Relaxed structures: YZnGa5

One point defect at a time was put into YZnGa5: Zn vacancy; Ga vacancy (11-fold site); Y interstitial. The perfect cell has 28 atoms. Its lattice was held, and the atoms relaxed.

YZnGa5 (P4/mmm), relaxed in r2SCAN:
{"group": "P4/mmm", "cell": {"a": 4.446, "c": 6.681}, "sites": [["Ga", "1c", 0.5, 0.5, 0], ["Ga", "4i", 0, 0.5, 0.2982], ["Y", "1a", 0, 0, 0], ["Zn", "1b", 0, 0, 0.5]]}

YZnGa5 (P4/mmm), relaxed in PBEsol:
{"group": "P4/mmm", "cell": {"a": 4.407, "c": 6.653}, "sites": [["Ga", "1c", 0.5, 0.5, 0], ["Ga", "4i", 0, 0.5, 0.2968], ["Y", "1a", 0, 0, 0], ["Zn", "1b", 0, 0, 0.5]]}

YZnGa5 (P4/mmm), relaxed in r2SCAN+D3(BJ):
{"group": "P4/mmm", "cell": {"a": 4.414, "c": 6.639}, "sites": [["Ga", "1c", 0.5, 0.5, 0], ["Ga", "4i", 0, 0.5, 0.2981], ["Y", "1a", 0, 0, 0], ["Zn", "1b", 0, 0, 0.5]]}

A neutral Zn vacancy in YZnGa5 (P4/mmm), 28-atom cell, relaxed in r2SCAN:
{"group": "I4/mmm", "cell": {"a": 8.891, "c": 13.362}, "sites": [["Ga", "8f", 0.25, 0.25, 0.25], ["Ga", "16n", 0, 0.2275, 0.0954], ["Ga", "16n", 0, 0.2543, 0.3997], ["Y", "4d", 0, 0.5, 0.25], ["Y", "4e", 0, 0, 0.2578], ["Zn", "2b", 0, 0, 0.5], ["Zn", "4c", 0, 0.5, 0]]}

A neutral Zn vacancy in YZnGa5 (P4/mmm), 28-atom cell, relaxed in PBEsol:
{"group": "I4/mmm", "cell": {"a": 8.815, "c": 13.306}, "sites": [["Ga", "8f", 0.25, 0.25, 0.25], ["Ga", "16n", 0, 0.2284, 0.0962], ["Ga", "16n", 0, 0.2542, 0.3988], ["Y", "4d", 0, 0.5, 0.25], ["Y", "4e", 0, 0, 0.2575], ["Zn", "2b", 0, 0, 0.5], ["Zn", "4c", 0, 0.5, 0]]}

A neutral Zn vacancy in YZnGa5 (P4/mmm), 28-atom cell, relaxed in r2SCAN+D3(BJ):
{"group": "I4/mmm", "cell": {"a": 8.829, "c": 13.277}, "sites": [["Ga", "8f", 0.25, 0.25, 0.25], ["Ga", "16n", 0, 0.2278, 0.0955], ["Ga", "16n", 0, 0.2543, 0.3995], ["Y", "4d", 0, 0.5, 0.25], ["Y", "4e", 0, 0, 0.2576], ["Zn", "2b", 0, 0, 0.5], ["Zn", "4c", 0, 0.5, 0]]}

A neutral Ga vacancy (11-fold site) in YZnGa5 (P4/mmm), 28-atom cell, relaxed in r2SCAN:
27
Lattice="0 8.8912 0 -8.8912 0 0 4.4456 4.4456 6.6811" pbc="T T T"
Y -4.446 4.445 0.014
Y 0 4.465 0.008
Y -4.446 8.892 0.014
Y 0 8.871 0.008
Ga -6.653 6.668 0.09
Ga -2.239 6.668 0.09
Ga -4.446 2.223 2.004
Ga -6.688 4.286 1.985
Ga -2.203 4.286 1.985
Ga -4.446 6.668 2.009
Ga 0 6.668 2.016
Ga -6.688 9.051 1.985
Ga -2.203 9.051 1.985
Zn 0 4.359 3.271
Zn -4.446 4.462 3.346
Zn -4.446 8.875 3.346
Zn 0 8.977 3.271
Ga -2.204 4.386 4.679
Ga 2.204 4.386 4.679
Ga -4.446 6.668 4.744
Ga 0 6.668 4.68
Ga -2.204 8.95 4.679
Ga 2.204 8.95 4.679
Ga -4.446 11.114 4.695
Ga 0 11.114 4.683
Ga -2.243 6.668 6.619
Ga 2.243 6.668 6.619

A neutral Ga vacancy (11-fold site) in YZnGa5 (P4/mmm), 28-atom cell, relaxed in PBEsol:
27
Lattice="0 8.8149 0 -8.8149 0 0 4.4074 4.4074 6.6532" pbc="T T T"
Y -4.407 4.408 0.009
Y 0 4.419 0.01
Y -4.407 8.814 0.009
Y 0 8.803 0.01
Ga -6.6 6.611 0.072
Ga -2.215 6.611 0.072
Ga -4.407 2.204 1.982
Ga -6.627 4.276 1.969
Ga -2.188 4.276 1.969
Ga -4.407 6.611 1.989
Ga 0 6.611 1.999
Ga -6.627 8.947 1.969
Ga -2.188 8.947 1.969
Zn 0 4.313 3.249
Zn 0 8.91 3.249
Zn -4.407 4.419 3.334
Zn -4.407 8.804 3.334
Ga -2.185 4.381 4.669
Ga 2.185 4.381 4.669
Ga -4.407 6.611 4.725
Ga 0 6.611 4.663
Ga -2.185 8.842 4.669
Ga 2.185 8.842 4.669
Ga -4.407 11.019 4.689
Ga 0 11.019 4.665
Ga -2.228 6.611 6.624
Ga 2.228 6.611 6.624

A neutral Ga vacancy (11-fold site) in YZnGa5 (P4/mmm), 28-atom cell, relaxed in r2SCAN+D3(BJ):
27
Lattice="0 8.8289 0 -8.8289 0 0 4.4145 4.4145 6.6385" pbc="T T T"
Y -4.414 4.414 0.012
Y 0 4.428 0.011
Y -4.414 8.829 0.012
Y 0 8.815 0.011
Ga -6.608 6.622 0.102
Ga -2.221 6.622 0.102
Ga -4.414 2.207 1.993
Ga -6.64 4.233 1.972
Ga -2.189 4.233 1.972
Ga -4.414 6.622 1.994
Ga 0 6.622 2
Ga -6.64 9.011 1.972
Ga -2.189 9.011 1.972
Zn 0 4.327 3.247
Zn 0 8.916 3.247
Zn -4.414 4.434 3.325
Zn -4.414 8.809 3.325
Ga 0 6.622 4.649
Ga 0 11.036 4.649
Ga -2.189 4.34 4.652
Ga 2.189 4.34 4.652
Ga -4.414 6.622 4.711
Ga -2.189 8.903 4.652
Ga 2.189 8.903 4.652
Ga -4.414 11.036 4.669
Ga -2.227 6.622 6.567
Ga 2.227 6.622 6.567

A neutral Y interstitial in YZnGa5 (P4/mmm), 28-atom cell, relaxed in r2SCAN:
{"group": "I4mm", "cell": {"a": 8.891, "c": 13.362}, "sites": [["Ga", "2a", 0, 0, 0.2159], ["Ga", "2a", 0, 0, 0.7523], ["Ga", "4b", 0, 0.5, 0.2125], ["Ga", "8d", 0, 0.2331, 0.9053], ["Ga", "8d", 0, 0.2357, 0.6065], ["Ga", "8d", 0, 0.2391, 0.0978], ["Ga", "8d", 0, 0.3498, 0.4026], ["Y", "2a", 0, 0, 0.4319], ["Y", "8c", 0.2433, 0.2433, 0.2567], ["Zn", "8c", 0.2419, 0.2419, 0.4994]]}

A neutral Y interstitial in YZnGa5 (P4/mmm), 28-atom cell, relaxed in PBEsol:
{"group": "I4mm", "cell": {"a": 8.815, "c": 13.306}, "sites": [["Ga", "2a", 0, 0, 0.218], ["Ga", "2a", 0, 0, 0.7444], ["Ga", "4b", 0, 0.5, 0.2179], ["Ga", "8d", 0, 0.2265, 0.9029], ["Ga", "8d", 0, 0.2419, 0.6067], ["Ga", "8d", 0, 0.2424, 0.0978], ["Ga", "8d", 0, 0.3491, 0.4036], ["Y", "2a", 0, 0, 0.4343], ["Y", "8c", 0.2421, 0.2421, 0.2568], ["Zn", "8c", 0.2418, 0.2418, 0.4988]]}

A neutral Y interstitial in YZnGa5 (P4/mmm), 28-atom cell, relaxed in r2SCAN+D3(BJ):
{"group": "I4mm", "cell": {"a": 8.829, "c": 13.277}, "sites": [["Ga", "2a", 0, 0, 0.2159], ["Ga", "2a", 0, 0, 0.7509], ["Ga", "4b", 0, 0.5, 0.2134], ["Ga", "8d", 0, 0.2313, 0.9049], ["Ga", "8d", 0, 0.2371, 0.6066], ["Ga", "8d", 0, 0.2401, 0.0978], ["Ga", "8d", 0, 0.35, 0.4028], ["Y", "2a", 0, 0, 0.4322], ["Y", "8c", 0.2431, 0.2431, 0.2567], ["Zn", "8c", 0.2419, 0.2419, 0.4993]]}
